Relaxed structures: Sc2Cu3Ga

In Sc2Cu3Ga, one Ga atom in 4 was replaced by Al or Cd. All runs used one cell of 24 atoms, in which the atoms and the lattice relaxed.

Sc2Cu3Ga (R-3m), relaxed in N12 (VASP):
{"group": "R-3m", "cell": {"a": 5.068, "c": 12.312}, "sites": [["Cu", "9d", 0, 0.5, 0.5], ["Ga", "3a", 0, 0, 0], ["Sc", "6c", 0, 0, 0.3744]]}

Al substituting for Ga in Sc2Cu3Ga (R-3m), 1 in 4, relaxed in r2SCAN (our DFT code):
{"group": "R-3m", "cell": {"a": 10.183, "c": 12.264}, "sites": [["Al", "3a", 0, 0, 0], ["Cu", "18g", 0, 0.2497, 0.5], ["Cu", "18h", 0.0835, 0.1669, 0.1653], ["Ga", "9e", 0, 0.5, 0], ["Sc", "6c", 0, 0, 0.3752], ["Sc", "18h", 0.0025, 0.5013, 0.3745]]}

Al substituting for Ga in Sc2Cu3Ga (R-3m), 1 in 4, relaxed in PBEsol (our DFT code):
{"group": "R-3m", "cell": {"a": 10.112, "c": 12.203}, "sites": [["Al", "3a", 0, 0, 0], ["Cu", "18g", 0, 0.2498, 0.5], ["Cu", "18h", 0.0834, 0.1669, 0.1655], ["Ga", "9e", 0, 0.5, 0], ["Sc", "6c", 0, 0, 0.3757], ["Sc", "18h", 0.003, 0.5015, 0.3745]]}

Al substituting for Ga in Sc2Cu3Ga (R-3m), 1 in 4, relaxed in N12 (VASP):
{"group": "R-3m", "cell": {"a": 10.157, "c": 12.3}, "sites": [["Al", "3a", 0, 0, 0], ["Cu", "18g", 0, 0.25, 0.5], ["Cu", "18h", 0.0832, 0.1663, 0.1656], ["Ga", "9e", 0, 0.5, 0], ["Sc", "6c", 0, 0, 0.376], ["Sc", "18h", 0.0043, 0.5022, 0.3741]]}

Al substituting for Ga in Sc2Cu3Ga (R-3m), 1 in 4, relaxed in HSE06 (our DFT code):
{"group": "R-3m", "cell": {"a": 10.293, "c": 12.353}, "sites": [["Al", "3a", 0, 0, 0], ["Cu", "18g", 0, 0.2498, 0.5], ["Cu", "18h", 0.0834, 0.1667, 0.1654], ["Ga", "9e", 0, 0.5, 0], ["Sc", "6c", 0, 0, 0.3742], ["Sc", "18h", 0.0022, 0.5011, 0.3736]]}

Cd substituting for Ga in Sc2Cu3Ga (R-3m), 1 in 4, relaxed in r2SCAN (our DFT code):
{"group": "R-3m", "cell": {"a": 10.212, "c": 12.415}, "sites": [["Cd", "3a", 0, 0, 0], ["Cu", "18g", 0, 0.2499, 0.5], ["Cu", "18h", 0.084, 0.168, 0.1722], ["Ga", "9e", 0, 0.5, 0], ["Sc", "6c", 0, 0, 0.3776], ["Sc", "18h", 0.0058, 0.5029, 0.3751]]}

Cd substituting for Ga in Sc2Cu3Ga (R-3m), 1 in 4, relaxed in PBEsol (our DFT code):
{"group": "R-3m", "cell": {"a": 10.137, "c": 12.352}, "sites": [["Cd", "3a", 0, 0, 0], ["Cu", "18g", 0, 0.2499, 0.5], ["Cu", "18h", 0.0839, 0.1677, 0.1723], ["Ga", "9e", 0, 0.5, 0], ["Sc", "6c", 0, 0, 0.3778], ["Sc", "18h", 0.0057, 0.5029, 0.3751]]}

Cd substituting for Ga in Sc2Cu3Ga (R-3m), 1 in 4, relaxed in N12 (VASP):
{"group": "R-3m", "cell": {"a": 10.189, "c": 12.445}, "sites": [["Cd", "3a", 0, 0, 0], ["Cu", "18g", 0, 0.2497, 0.5], ["Cu", "18h", 0.084, 0.168, 0.1723], ["Ga", "9e", 0, 0.5, 0], ["Sc", "6c", 0, 0, 0.3775], ["Sc", "18h", 0.0065, 0.5033, 0.3742]]}

Cd substituting for Ga in Sc2Cu3Ga (R-3m), 1 in 4, relaxed in HSE06 (our DFT code):
{"group": "R-3m", "cell": {"a": 10.322, "c": 12.526}, "sites": [["Cd", "3a", 0, 0, 0], ["Cu", "18g", 0, 0.2498, 0.5], ["Cu", "18h", 0.084, 0.168, 0.1722], ["Ga", "9e", 0, 0.5, 0], ["Sc", "6c", 0, 0, 0.3768], ["Sc", "18h", 0.0059, 0.5029, 0.3741]]}
